Relaxed structures: Sc4IrZn3

In Sc4IrZn3, every Sc atom was replaced by Ti or La. Each began in the structure of Sc4IrZn3, and the atoms and the lattice relaxed within its symmetry.

Sc4IrZn3 (P4/mmm), relaxed in BEEF-vdW (VASP):
{"group": "P4/mmm", "cell": {"a": 4.685, "c": 6.673}, "sites": [["Ir", "1a", 0, 0, 0], ["Sc", "4i", 0, 0.5, 0.2425], ["Zn", "1b", 0, 0, 0.5], ["Zn", "1c", 0.5, 0.5, 0], ["Zn", "1d", 0.5, 0.5, 0.5]]}

Sc4IrZn3 (P4/mmm), relaxed in r2SCAN+SOC (our DFT code):
{"group": "P4/mmm", "cell": {"a": 4.647, "c": 6.616}, "sites": [["Ir", "1a", 0, 0, 0], ["Sc", "4i", 0, 0.5, 0.2425], ["Zn", "1b", 0, 0, 0.5], ["Zn", "1c", 0.5, 0.5, 0], ["Zn", "1d", 0.5, 0.5, 0.5]]}

Sc4IrZn3 (P4/mmm), relaxed in HSE06 (our DFT code):
{"group": "P4/mmm", "cell": {"a": 4.658, "c": 6.683}, "sites": [["Ir", "1a", 0, 0, 0], ["Sc", "4i", 0, 0.5, 0.2396], ["Zn", "1b", 0, 0, 0.5], ["Zn", "1c", 0.5, 0.5, 0], ["Zn", "1d", 0.5, 0.5, 0.5]]}

Ti4IrZn3 (P4/mmm), relaxed in PBEsol (our DFT code):
{"group": "P4/mmm", "cell": {"a": 4.374, "c": 6.195}, "sites": [["Ir", "1a", 0, 0, 0], ["Ti", "4i", 0, 0.5, 0.2473], ["Zn", "1b", 0, 0, 0.5], ["Zn", "1c", 0.5, 0.5, 0], ["Zn", "1d", 0.5, 0.5, 0.5]]}

Ti4IrZn3 (P4/mmm), relaxed in BEEF-vdW (VASP):
{"group": "P4/mmm", "cell": {"a": 4.444, "c": 6.284}, "sites": [["Ir", "1a", 0, 0, 0], ["Ti", "4i", 0, 0.5, 0.247], ["Zn", "1b", 0, 0, 0.5], ["Zn", "1c", 0.5, 0.5, 0], ["Zn", "1d", 0.5, 0.5, 0.5]]}

Ti4IrZn3 (P4/mmm), relaxed in r2SCAN+SOC (our DFT code):
{"group": "P4/mmm", "cell": {"a": 4.406, "c": 6.221}, "sites": [["Ir", "1a", 0, 0, 0], ["Ti", "4i", 0, 0.5, 0.248], ["Zn", "1b", 0, 0, 0.5], ["Zn", "1c", 0.5, 0.5, 0], ["Zn", "1d", 0.5, 0.5, 0.5]]}

Ti4IrZn3 (P4/mmm), relaxed in HSE06 (our DFT code):
{"group": "P4/mmm", "cell": {"a": 4.402, "c": 6.24}, "sites": [["Ir", "1a", 0, 0, 0], ["Ti", "4i", 0, 0.5, 0.2473], ["Zn", "1b", 0, 0, 0.5], ["Zn", "1c", 0.5, 0.5, 0], ["Zn", "1d", 0.5, 0.5, 0.5]]}

La4IrZn3 (P4/mmm), relaxed in PBEsol (our DFT code):
{"group": "P4/mmm", "cell": {"a": 5.141, "c": 7.347}, "sites": [["Ir", "1a", 0, 0, 0], ["La", "4i", 0, 0.5, 0.2388], ["Zn", "1b", 0, 0, 0.5], ["Zn", "1c", 0.5, 0.5, 0], ["Zn", "1d", 0.5, 0.5, 0.5]]}

La4IrZn3 (P4/mmm), relaxed in BEEF-vdW (VASP):
{"group": "P4/mmm", "cell": {"a": 5.27, "c": 7.519}, "sites": [["Ir", "1a", 0, 0, 0], ["La", "4i", 0, 0.5, 0.2384], ["Zn", "1b", 0, 0, 0.5], ["Zn", "1c", 0.5, 0.5, 0], ["Zn", "1d", 0.5, 0.5, 0.5]]}

La4IrZn3 (P4/mmm), relaxed in r2SCAN+SOC (our DFT code):
{"group": "P4/mmm", "cell": {"a": 5.224, "c": 7.458}, "sites": [["Ir", "1a", 0, 0, 0], ["La", "4i", 0, 0.5, 0.2389], ["Zn", "1b", 0, 0, 0.5], ["Zn", "1c", 0.5, 0.5, 0], ["Zn", "1d", 0.5, 0.5, 0.5]]}

La4IrZn3 (P4/mmm), relaxed in HSE06 (our DFT code):
{"group": "P4/mmm", "cell": {"a": 5.231, "c": 7.525}, "sites": [["Ir", "1a", 0, 0, 0], ["La", "4i", 0, 0.5, 0.2371], ["Zn", "1b", 0, 0, 0.5], ["Zn", "1c", 0.5, 0.5, 0], ["Zn", "1d", 0.5, 0.5, 0.5]]}

Ti4IrZn3 (P4/mmm), held on the lattice of Sc4IrZn3, relaxed in r2SCAN (our DFT code):
{"group": "P4/mmm", "cell": {"a": 4.648, "c": 6.616}, "sites": [["Ir", "1a", 0, 0, 0], ["Ti", "4i", 0, 0.5, 0.2397], ["Zn", "1b", 0, 0, 0.5], ["Zn", "1c", 0.5, 0.5, 0], ["Zn", "1d", 0.5, 0.5, 0.5]]}

Ti4IrZn3 (P4/mmm), held on the lattice of Sc4IrZn3, relaxed in PBEsol (our DFT code):
{"group": "P4/mmm", "cell": {"a": 4.611, "c": 6.554}, "sites": [["Ir", "1a", 0, 0, 0], ["Ti", "4i", 0, 0.5, 0.2393], ["Zn", "1b", 0, 0, 0.5], ["Zn", "1c", 0.5, 0.5, 0], ["Zn", "1d", 0.5, 0.5, 0.5]]}

Ti4IrZn3 (P4/mmm), held on the lattice of Sc4IrZn3, relaxed in BEEF-vdW (VASP):
{"group": "P4/mmm", "cell": {"a": 4.685, "c": 6.673}, "sites": [["Ir", "1a", 0, 0, 0], ["Ti", "4i", 0, 0.5, 0.2384], ["Zn", "1b", 0, 0, 0.5], ["Zn", "1c", 0.5, 0.5, 0], ["Zn", "1d", 0.5, 0.5, 0.5]]}

Ti4IrZn3 (P4/mmm), held on the lattice of Sc4IrZn3, relaxed in r2SCAN+SOC (our DFT code):
{"group": "P4/mmm", "cell": {"a": 4.647, "c": 6.616}, "sites": [["Ir", "1a", 0, 0, 0], ["Ti", "4i", 0, 0.5, 0.2399], ["Zn", "1b", 0, 0, 0.5], ["Zn", "1c", 0.5, 0.5, 0], ["Zn", "1d", 0.5, 0.5, 0.5]]}

Ti4IrZn3 (P4/mmm), held on the lattice of Sc4IrZn3, relaxed in HSE06 (our DFT code):
{"group": "P4/mmm", "cell": {"a": 4.66, "c": 6.681}, "sites": [["Ir", "1a", 0, 0, 0], ["Ti", "4i", 0, 0.5, 0.2381], ["Zn", "1b", 0, 0, 0.5], ["Zn", "1c", 0.5, 0.5, 0], ["Zn", "1d", 0.5, 0.5, 0.5]]}
